Relaxed structures: Hf2TlC

In Hf2TlC, one C atom in 8 was replaced by B or N. All runs used one cell of 32 atoms, in which the atoms and the lattice relaxed.

B substituting for C in Hf2TlC (P63/mmc), 1 in 8, relaxed in r2SCAN (VASP):
{"group": "P-3m1", "cell": {"a": 6.677, "c": 14.791}, "sites": [["B", "1a", 0, 0, 0], ["C", "1b", 0, 0, 0.5], ["C", "3e", 0, 0.5, 0], ["C", "3f", 0, 0.5, 0.5], ["Hf", "2d", "1/3", "2/3", 0.581], ["Hf", "2d", "1/3", "2/3", 0.9189], ["Hf", "6i", 0.1665, 0.333, 0.4187], ["Hf", "6i", 0.169, 0.338, 0.0823], ["Tl", "2d", "1/3", "2/3", 0.2514], ["Tl", "6i", 0.1672, 0.3345, 0.7499]]}

B substituting for C in Hf2TlC (P63/mmc), 1 in 8, relaxed in PBEsol (VASP):
{"group": "P-3m1", "cell": {"a": 6.628, "c": 14.729}, "sites": [["B", "1a", 0, 0, 0], ["C", "1b", 0, 0, 0.5], ["C", "3e", 0, 0.5, 0], ["C", "3f", 0, 0.5, 0.5], ["Hf", "2d", "1/3", "2/3", 0.5812], ["Hf", "2d", "1/3", "2/3", 0.9187], ["Hf", "6i", 0.1665, 0.333, 0.4185], ["Hf", "6i", 0.1692, 0.3385, 0.0826], ["Tl", "2d", "1/3", "2/3", 0.2516], ["Tl", "6i", 0.1672, 0.3343, 0.7499]]}

N substituting for C in Hf2TlC (P63/mmc), 1 in 8, relaxed in r2SCAN (VASP):
{"group": "P-3m1", "cell": {"a": 6.648, "c": 14.682}, "sites": [["C", "1b", 0, 0, 0.5], ["C", "3e", 0, 0.5, 0], ["C", "3f", 0, 0.5, 0.5], ["Hf", "2d", "1/3", "2/3", 0.5821], ["Hf", "2d", "1/3", "2/3", 0.9178], ["Hf", "6i", 0.1665, 0.333, 0.0813], ["Hf", "6i", 0.1667, 0.3335, 0.4181], ["N", "1a", 0, 0, 0], ["Tl", "2d", "1/3", "2/3", 0.2491], ["Tl", "6i", 0.166, 0.3321, 0.7503]]}

N substituting for C in Hf2TlC (P63/mmc), 1 in 8, relaxed in PBEsol (VASP):
{"group": "P-3m1", "cell": {"a": 6.6, "c": 14.625}, "sites": [["C", "1b", 0, 0, 0.5], ["C", "3e", 0, 0.5, 0], ["C", "3f", 0, 0.5, 0.5], ["Hf", "2d", "1/3", "2/3", 0.5822], ["Hf", "2d", "1/3", "2/3", 0.9177], ["Hf", "6i", 0.1663, 0.3326, 0.0814], ["Hf", "6i", 0.1667, 0.3335, 0.4179], ["N", "1a", 0, 0, 0], ["Tl", "2d", "1/3", "2/3", 0.249], ["Tl", "6i", 0.1661, 0.3323, 0.7502]]}
